Relaxed structures: Co11Pd3Ni2

One point defect at a time was put into Co11Pd3Ni2: Co vacancy (site 11 of 11); Ni vacancy (next to 10 Co, 1 Ni and 1 Pd). The perfect cell has 32 atoms. Its lattice was held, and the atoms relaxed.

Co11Pd3Ni2 (Pm), spin-polarized, relaxed in r2SCAN:
{"group": "Pm", "cell": {"a": 5.144, "b": 4.102, "c": 9.144, "beta": 106.34}, "sites": [["Co", "1a", 0.1624, 0, 0.3235], ["Co", "1a", 0.804, 0, 0.0916], ["Co", "1a", 0.9214, 0, 0.8473], ["Co", "1b", 0.079, 0.5, 0.1639], ["Co", "1b", 0.2011, 0.5, 0.9237], ["Co", "1b", 0.3349, 0.5, 0.6679], ["Co", "1b", 0.4563, 0.5, 0.4043], ["Co", "1b", 0.5777, 0.5, 0.1618], ["Co", "1b", 0.7194, 0.5, 0.9228], ["Co", "1b", 0.8402, 0.5, 0.6762], ["Co", "1b", 0.9519, 0.5, 0.4023], ["Ni", "1a", 0.2912, 0, 0.0902], ["Ni", "1a", 0.662, 0, 0.3232], ["Pd", "1a", 0.0369, 0, 0.5775], ["Pd", "1a", 0.4199, 0, 0.8448], ["Pd", "1a", 0.5417, 0, 0.579]]}

Co11Pd3Ni2 (Pm), spin-polarized, relaxed in PBEsol:
{"group": "Pm", "cell": {"a": 5.103, "b": 4.059, "c": 9.099, "beta": 106.28}, "sites": [["Co", "1a", 0.1609, 0, 0.3243], ["Co", "1a", 0.8036, 0, 0.09], ["Co", "1a", 0.9226, 0, 0.8451], ["Co", "1b", 0.0819, 0.5, 0.1655], ["Co", "1b", 0.201, 0.5, 0.9232], ["Co", "1b", 0.3343, 0.5, 0.6688], ["Co", "1b", 0.454, 0.5, 0.4046], ["Co", "1b", 0.5808, 0.5, 0.1625], ["Co", "1b", 0.7219, 0.5, 0.9232], ["Co", "1b", 0.8391, 0.5, 0.6771], ["Co", "1b", 0.9513, 0.5, 0.4038], ["Ni", "1a", 0.2887, 0, 0.0891], ["Ni", "1a", 0.6613, 0, 0.3225], ["Pd", "1a", 0.0363, 0, 0.5775], ["Pd", "1a", 0.4214, 0, 0.8444], ["Pd", "1a", 0.5409, 0, 0.5783]]}

A neutral Co vacancy (site 11 of 11) in Co11Pd3Ni2 (Pm), 32-atom cell, spin-polarized, relaxed in r2SCAN:
31
Lattice="-5.1441 4.1024 0 -5.1441 -4.1024 0 2.572 0 8.7745" pbc="T T T"
Co -9.052 0 0.793
Ni -6.419 0 0.782
Co -3.91 0 0.805
Ni -1.246 0 0.786
Co -5.146 -2.052 1.445
Co -2.574 -2.041 1.408
Co -2.574 2.041 1.408
Co -5.146 2.052 1.445
Ni -7.722 0 2.819
Co -5.156 0 2.847
Ni -2.559 0 2.823
Co 0.015 0 2.842
Co -6.457 -2.051 3.544
Co -3.862 -2.046 3.531
Co -3.862 2.046 3.531
Co -6.457 2.051 3.544
Pd -6.444 0 5.093
Pd -3.839 0 5.074
Pd -1.284 0 5.09
Pd 1.315 0 5.084
Co -5.134 -2.051 5.86
Co -5.134 2.051 5.86
Co -2.573 -2.06 5.963
Co -2.573 2.06 5.963
Pd -5.177 0 7.411
Co -2.566 0 7.445
Pd 0.051 0 7.421
Co -3.776 -2.055 8.098
Co -1.352 -2.07 8.081
Co -3.776 2.055 8.098
Co -1.352 2.07 8.081

A neutral Co vacancy (site 11 of 11) in Co11Pd3Ni2 (Pm), 32-atom cell, spin-polarized, relaxed in PBEsol:
31
Lattice="-5.103 4.059 0.0002 -5.103 -4.059 0.0002 2.5512 0 8.7335" pbc="T T T"
Co -8.978 0 0.779
Ni -6.355 0 0.764
Co -3.869 0 0.78
Ni -1.242 0 0.783
Co -5.105 -2.035 1.447
Co -2.551 -2.025 1.41
Co -5.105 2.035 1.447
Co -2.551 2.025 1.41
Ni -7.663 0 2.805
Co -5.104 0 2.836
Ni -2.549 0 2.812
Co 0.015 0 2.837
Co -6.392 -2.029 3.532
Co -3.826 -2.027 3.523
Co -6.392 2.029 3.532
Co -3.826 2.027 3.523
Pd -3.813 0 5.049
Pd -6.394 0 5.064
Pd -1.281 0 5.058
Pd 1.299 0 5.061
Co -5.099 -2.029 5.848
Co -5.099 2.029 5.848
Co -2.551 -2.026 5.931
Co -2.551 2.026 5.931
Pd -5.146 0 7.377
Co -2.552 0 7.381
Pd 0.051 0 7.381
Co -3.747 -2.027 8.054
Co -1.349 -2.027 8.052
Co -3.747 2.027 8.054
Co -1.349 2.027 8.052

A neutral Ni vacancy (next to 10 Co, 1 Ni and 1 Pd) in Co11Pd3Ni2 (Pm), 32-atom cell, spin-polarized, relaxed in r2SCAN:
31
Lattice="-5.1441 4.1024 0 -5.1441 -4.1024 0 2.572 0 8.7745" pbc="T T T"
Co -9.088 0 0.842
Co -3.897 0 0.804
Ni -1.277 0 0.793
Co -2.55 -2.084 1.403
Co -5.161 -2.012 1.416
Co -5.161 2.012 1.416
Co -2.55 2.084 1.403
Ni -7.672 0 2.801
Co -5.187 0 2.793
Ni -2.584 0 2.825
Co -0.024 0 2.844
Co -6.458 -2.05 3.541
Co -3.867 -2.057 3.51
Co -6.458 2.05 3.541
Co -3.867 2.057 3.51
Pd -6.434 0 5.095
Pd -3.86 0 5.067
Pd -1.304 0 5.086
Pd 1.299 0 5.059
Co -5.152 -2.041 5.877
Co -2.583 -2.05 5.938
Co -5.152 2.041 5.877
Co -2.583 2.05 5.938
Co -7.676 0 7.442
Pd 0.018 0 7.41
Pd -5.068 0 7.528
Co -2.56 0 7.461
Co -3.785 -2.068 8.095
Co -1.315 -2.06 8.101
Co -3.785 2.068 8.095
Co -1.315 2.06 8.101

A neutral Ni vacancy (next to 10 Co, 1 Ni and 1 Pd) in Co11Pd3Ni2 (Pm), 32-atom cell, spin-polarized, relaxed in PBEsol:
31
Lattice="-5.103 4.059 0.0002 -5.103 -4.059 0.0002 2.5512 0 8.7335" pbc="T T T"
Co -9.013 0 0.804
Co -3.888 0 0.784
Ni -1.256 0 0.779
Co -5.132 -2.007 1.429
Co -2.54 -2.047 1.399
Co -5.132 2.007 1.429
Co -2.54 2.047 1.399
Ni -7.626 0 2.784
Co -5.129 0 2.796
Ni -2.555 0 2.806
Co -0.007 0 2.831
Co -6.393 -2.024 3.529
Co -3.826 -2.032 3.508
Co -6.393 2.024 3.529
Co -3.826 2.032 3.508
Pd -3.824 0 5.04
Pd 1.287 0 5.032
Pd -6.385 0 5.064
Pd -1.288 0 5.057
Co -5.103 -2.019 5.864
Co -2.557 -2.029 5.91
Co -5.103 2.019 5.864
Co -2.557 2.029 5.91
Co -7.634 0 7.378
Co -2.544 0 7.394
Pd 0.016 0 7.378
Pd -5.04 0 7.479
Co -3.75 -2.039 8.073
Co -1.319 -2.031 8.066
Co -3.75 2.039 8.073
Co -1.319 2.031 8.066
